Relaxed structures: Sc2GeSe

One point defect at a time was put into Sc2GeSe: Ge vacancy; Se vacancy; B interstitial. The perfect cell has 28 atoms. Its lattice was held, and the atoms relaxed.

Sc2GeSe (R-3m), relaxed in r2SCAN:
{"group": "R-3m", "cell": {"a": 3.874, "c": 19.295}, "sites": [["Ge", "3a", 0, 0, 0], ["Sc", "6c", 0, 0, 0.2547], ["Se", "3b", 0, 0, 0.5]]}

A neutral Ge vacancy in Sc2GeSe (R-3m), 28-atom cell, relaxed in r2SCAN:
{"group": "R-3", "cell": {"a": 10.249, "c": 19.295}, "sites": [["Ge", "18f", 0.0497, 0.2411, 0.6664], ["Sc", "6c", 0, 0, 0.2552], ["Sc", "18f", 0.0459, 0.2375, 0.412], ["Sc", "18f", 0.0497, 0.2456, 0.9201], ["Se", "3b", 0, 0, 0.5], ["Se", "18f", 0.0464, 0.2356, 0.1658]]}

A neutral Ge vacancy in Sc2GeSe (R-3m), 28-atom cell, relaxed in PBEsol:
{"group": "R-3", "cell": {"a": 10.097, "c": 19.081}, "sites": [["Ge", "18f", 0.0494, 0.8087, 0.6664], ["Sc", "6c", 0, 0, 0.2536], ["Sc", "18f", 0.0456, 0.8081, 0.4135], ["Sc", "18f", 0.0492, 0.8058, 0.9194], ["Se", "3b", 0, 0, 0.5], ["Se", "18f", 0.0463, 0.8101, 0.1663]]}

A neutral Se vacancy in Sc2GeSe (R-3m), 28-atom cell, relaxed in r2SCAN:
{"group": "R-3", "cell": {"a": 10.249, "c": 19.295}, "sites": [["Ge", "3a", 0, 0, 0], ["Ge", "18f", 0.0482, 0.2367, 0.6658], ["Sc", "6c", 0, 0, 0.2551], ["Sc", "18f", 0.0458, 0.2374, 0.9213], ["Sc", "18f", 0.0495, 0.2434, 0.4111], ["Se", "18f", 0.0488, 0.24, 0.1665]]}

A neutral Se vacancy in Sc2GeSe (R-3m), 28-atom cell, relaxed in PBEsol:
{"group": "R-3", "cell": {"a": 10.097, "c": 19.081}, "sites": [["Ge", "3b", 0, 0, 0.5], ["Ge", "18f", 0.0484, 0.8115, 0.1662], ["Sc", "6c", 0, 0, 0.247], ["Sc", "18f", 0.0453, 0.808, 0.4196], ["Sc", "18f", 0.0496, 0.8075, 0.9126], ["Se", "18f", 0.0483, 0.8085, 0.6664]]}

A neutral B interstitial in Sc2GeSe (R-3m), 28-atom cell, relaxed in r2SCAN:
{"group": "R3", "cell": {"a": 10.249, "c": 19.295}, "sites": [["B", "3a", 0, 0, 0.7994], ["Ge", "3a", 0, 0, 0.1483], ["Ge", "9b", 0.0475, 0.2253, 0.8185], ["Ge", "9b", 0.1424, 0.7151, 0.1464], ["Sc", "3a", 0, 0, 0.4013], ["Sc", "3a", 0, 0, 0.9168], ["Sc", "9b", 0.0435, 0.2397, 0.071], ["Sc", "9b", 0.0486, 0.2366, 0.5585], ["Sc", "9b", 0.1391, 0.7082, 0.8941], ["Sc", "9b", 0.1497, 0.7169, 0.3997], ["Se", "3a", 0, 0, 0.6392], ["Se", "9b", 0.0451, 0.2385, 0.3141], ["Se", "9b", 0.1361, 0.7141, 0.6518]]}

A neutral B interstitial in Sc2GeSe (R-3m), 28-atom cell, relaxed in PBEsol:
{"group": "R3", "cell": {"a": 10.097, "c": 19.081}, "sites": [["B", "3a", 0, 0, 0.0747], ["Ge", "3a", 0, 0, 0.7232], ["Ge", "9b", 0.0473, 0.8087, 0.392], ["Ge", "9b", 0.1554, 0.4398, 0.7202], ["Sc", "3a", 0, 0, 0.4721], ["Sc", "3a", 0, 0, 0.9555], ["Sc", "9b", 0.0411, 0.8057, 0.6429], ["Sc", "9b", 0.0516, 0.8168, 0.1404], ["Sc", "9b", 0.1379, 0.4275, 0.4686], ["Sc", "9b", 0.1438, 0.4292, 0.9784], ["Se", "3a", 0, 0, 0.2322], ["Se", "9b", 0.0475, 0.8029, 0.8868], ["Se", "9b", 0.1394, 0.4289, 0.2243]]}
